Relaxed structures: Y8As3Te4Se

In Y8As3Te4Se, one Y atom in 16 (next to 3 As and 3 Te) was replaced by Zr or Lu. All runs used one cell of 32 atoms, in which the atoms and the lattice relaxed.

Y8As3Te4Se (R-3m), relaxed in optPBE-vdW (VASP):
{"group": "R-3m", "cell": {"a": 8.424, "c": 21.276}, "sites": [["As", "9d", 0, 0.5, 0.5], ["Se", "3b", 0, 0, 0.5], ["Te", "3a", 0, 0, 0], ["Te", "9e", 0, 0.5, 0], ["Y", "6c", 0, 0, 0.2387], ["Y", "18h", 0.0058, 0.5029, 0.7611]]}

Y8As3Te4Se (R-3m), relaxed in HSE06 (our DFT code):
{"group": "R-3m", "cell": {"a": 8.355, "c": 21.135}, "sites": [["As", "9d", 0, 0.5, 0.5], ["Se", "3b", 0, 0, 0.5], ["Te", "3a", 0, 0, 0], ["Te", "9e", 0, 0.5, 0], ["Y", "6c", 0, 0, 0.2388], ["Y", "18h", 0.006, 0.503, 0.7611]]}

Zr substituting for Y (next to 3 As and 3 Te) in Y8As3Te4Se (R-3m), 1 in 16, relaxed in r2SCAN (our DFT code):
{"group": "R3m", "cell": {"a": 8.364, "c": 42.247}, "sites": [["As", "9b", 0.0001, 0.5001, 0.751], ["As", "9b", 0.168, 0.336, 0.583], ["Se", "3a", 0, 0, 0.2501], ["Se", "3a", 0, 0, 0.75], ["Te", "3a", 0, 0, 0.5004], ["Te", "3a", 0, 0, 0.9997], ["Te", "9b", 0.167, 0.3339, 0.3338], ["Te", "9b", 0.1733, 0.3466, 0.832], ["Y", "3a", 0, 0, 0.3819], ["Y", "3a", 0, 0, 0.6193], ["Y", "3a", 0, 0, 0.8789], ["Y", "9b", 0.0046, 0.5023, 0.6195], ["Y", "9b", 0.0054, 0.5027, 0.1204], ["Y", "9b", 0.1693, 0.3386, 0.2139], ["Y", "9b", 0.1729, 0.3459, 0.7147], ["Zr", "3a", 0, 0, 0.1143]]}

Zr substituting for Y (next to 3 As and 3 Te) in Y8As3Te4Se (R-3m), 1 in 16, relaxed in PBEsol (our DFT code):
{"group": "R3m", "cell": {"a": 8.244, "c": 41.736}, "sites": [["As", "9b", 0.0031, 0.5016, 0.7504], ["As", "9b", 0.1673, 0.3346, 0.5823], ["Se", "3a", 0, 0, 0.2499], ["Se", "3a", 0, 0, 0.7498], ["Te", "3a", 0, 0, 0.0001], ["Te", "3a", 0, 0, 0.4997], ["Te", "9b", 0.0002, 0.5001, 0.9995], ["Te", "9b", 0.0155, 0.5077, 0.5014], ["Y", "3a", 0, 0, 0.1216], ["Y", "3a", 0, 0, 0.3805], ["Y", "3a", 0, 0, 0.6182], ["Y", "9b", 0.0044, 0.5022, 0.1195], ["Y", "9b", 0.0092, 0.5046, 0.6189], ["Y", "9b", 0.1684, 0.3369, 0.2128], ["Y", "9b", 0.1685, 0.337, 0.7136], ["Zr", "3a", 0, 0, 0.8849]]}

Zr substituting for Y (next to 3 As and 3 Te) in Y8As3Te4Se (R-3m), 1 in 16, relaxed in optPBE-vdW (VASP):
{"group": "R3m", "cell": {"a": 8.4, "c": 42.408}, "sites": [["As", "9b", 0.0001, 0.5001, 0.751], ["As", "9b", 0.1681, 0.3361, 0.583], ["Se", "3a", 0, 0, 0.2502], ["Se", "3a", 0, 0, 0.75], ["Te", "3a", 0, 0, 0.5004], ["Te", "3a", 0, 0, 0.9998], ["Te", "9b", 0.167, 0.3339, 0.3338], ["Te", "9b", 0.1734, 0.3468, 0.832], ["Y", "3a", 0, 0, 0.3819], ["Y", "3a", 0, 0, 0.6193], ["Y", "3a", 0, 0, 0.8788], ["Y", "9b", 0.0044, 0.5022, 0.6195], ["Y", "9b", 0.0048, 0.5024, 0.1204], ["Y", "9b", 0.1692, 0.3385, 0.2139], ["Y", "9b", 0.1725, 0.3449, 0.7147], ["Zr", "3a", 0, 0, 0.1145]]}

Zr substituting for Y (next to 3 As and 3 Te) in Y8As3Te4Se (R-3m), 1 in 16, relaxed in HSE06 (our DFT code):
{"group": "R3m", "cell": {"a": 8.327, "c": 42.127}, "sites": [["As", "9b", 0.1667, 0.3333, 0.0844], ["As", "9b", 0.1682, 0.3364, 0.5829], ["Se", "3a", 0, 0, 0.2502], ["Se", "3a", 0, 0, 0.75], ["Te", "3a", 0, 0, 0.5004], ["Te", "3a", 0, 0, 0.9997], ["Te", "9b", 0.1671, 0.3341, 0.3339], ["Te", "9b", 0.1742, 0.3484, 0.8319], ["Y", "3a", 0, 0, 0.382], ["Y", "3a", 0, 0, 0.6193], ["Y", "3a", 0, 0, 0.8786], ["Y", "9b", 0.004, 0.502, 0.6195], ["Y", "9b", 0.0051, 0.5026, 0.1205], ["Y", "9b", 0.169, 0.3381, 0.2139], ["Y", "9b", 0.173, 0.346, 0.7147], ["Zr", "3a", 0, 0, 0.1142]]}

Lu substituting for Y (next to 3 As and 3 Te) in Y8As3Te4Se (R-3m), 1 in 16, relaxed in r2SCAN (our DFT code):
{"group": "R3m", "cell": {"a": 8.378, "c": 42.318}, "sites": [["As", "9b", 0.0007, 0.5003, 0.7501], ["As", "9b", 0.1684, 0.3368, 0.5828], ["Lu", "3a", 0, 0, 0.8814], ["Se", "3a", 0, 0, 0.2498], ["Se", "3a", 0, 0, 0.75], ["Te", "3a", 0, 0, 0.4999], ["Te", "3a", 0, 0, 0.9999], ["Te", "9b", 0.0049, 0.5025, 0.5006], ["Te", "9b", 0.1671, 0.3342, 0.3332], ["Y", "3a", 0, 0, 0.1199], ["Y", "3a", 0, 0, 0.3807], ["Y", "3a", 0, 0, 0.6187], ["Y", "9b", 0.0057, 0.5028, 0.6194], ["Y", "9b", 0.0063, 0.5031, 0.1195], ["Y", "9b", 0.1698, 0.3396, 0.2137], ["Y", "9b", 0.1699, 0.3397, 0.7139]]}

Lu substituting for Y (next to 3 As and 3 Te) in Y8As3Te4Se (R-3m), 1 in 16, relaxed in PBEsol (our DFT code):
{"group": "R3m", "cell": {"a": 8.262, "c": 41.798}, "sites": [["As", "9b", 0.0029, 0.5014, 0.7505], ["As", "9b", 0.1671, 0.3342, 0.5832], ["Lu", "3a", 0, 0, 0.1188], ["Se", "3a", 0, 0, 0.25], ["Se", "3a", 0, 0, 0.7501], ["Te", "3a", 0, 0, 0], ["Te", "3a", 0, 0, 0.5001], ["Te", "9b", 0.0008, 0.5004, 0.0001], ["Te", "9b", 0.1694, 0.3387, 0.8328], ["Y", "3a", 0, 0, 0.381], ["Y", "3a", 0, 0, 0.6196], ["Y", "3a", 0, 0, 0.8797], ["Y", "9b", 0.0042, 0.5021, 0.1198], ["Y", "9b", 0.0047, 0.5024, 0.6196], ["Y", "9b", 0.1688, 0.3376, 0.7138], ["Y", "9b", 0.1691, 0.3381, 0.2137]]}

Lu substituting for Y (next to 3 As and 3 Te) in Y8As3Te4Se (R-3m), 1 in 16, relaxed in optPBE-vdW (VASP):
{"group": "R3m", "cell": {"a": 8.414, "c": 42.494}, "sites": [["As", "9b", 0.0029, 0.5014, 0.7505], ["As", "9b", 0.167, 0.334, 0.5832], ["Lu", "3a", 0, 0, 0.1187], ["Se", "3a", 0, 0, 0.25], ["Se", "3a", 0, 0, 0.7501], ["Te", "3a", 0, 0, 0], ["Te", "3a", 0, 0, 0.5001], ["Te", "9b", 0.0008, 0.5004, 0.0001], ["Te", "9b", 0.1689, 0.3379, 0.8328], ["Y", "3a", 0, 0, 0.3812], ["Y", "3a", 0, 0, 0.6194], ["Y", "3a", 0, 0, 0.8801], ["Y", "9b", 0.0056, 0.5028, 0.1196], ["Y", "9b", 0.0059, 0.5029, 0.6195], ["Y", "9b", 0.1693, 0.3386, 0.7139], ["Y", "9b", 0.1696, 0.3393, 0.2139]]}

Lu substituting for Y (next to 3 As and 3 Te) in Y8As3Te4Se (R-3m), 1 in 16, relaxed in HSE06 (our DFT code):
{"group": "R3m", "cell": {"a": 8.346, "c": 42.221}, "sites": [["As", "9b", 0.0006, 0.5003, 0.7501], ["As", "9b", 0.1679, 0.3359, 0.5829], ["Lu", "3a", 0, 0, 0.8812], ["Se", "3a", 0, 0, 0.2499], ["Se", "3a", 0, 0, 0.75], ["Te", "3a", 0, 0, 0.4999], ["Te", "3a", 0, 0, 0], ["Te", "9b", 0.0042, 0.5021, 0.5005], ["Te", "9b", 0.167, 0.3341, 0.3332], ["Y", "3a", 0, 0, 0.1199], ["Y", "3a", 0, 0, 0.3806], ["Y", "3a", 0, 0, 0.6189], ["Y", "9b", 0.0053, 0.5027, 0.6194], ["Y", "9b", 0.0061, 0.5031, 0.1195], ["Y", "9b", 0.1695, 0.339, 0.2137], ["Y", "9b", 0.1697, 0.3394, 0.7139]]}
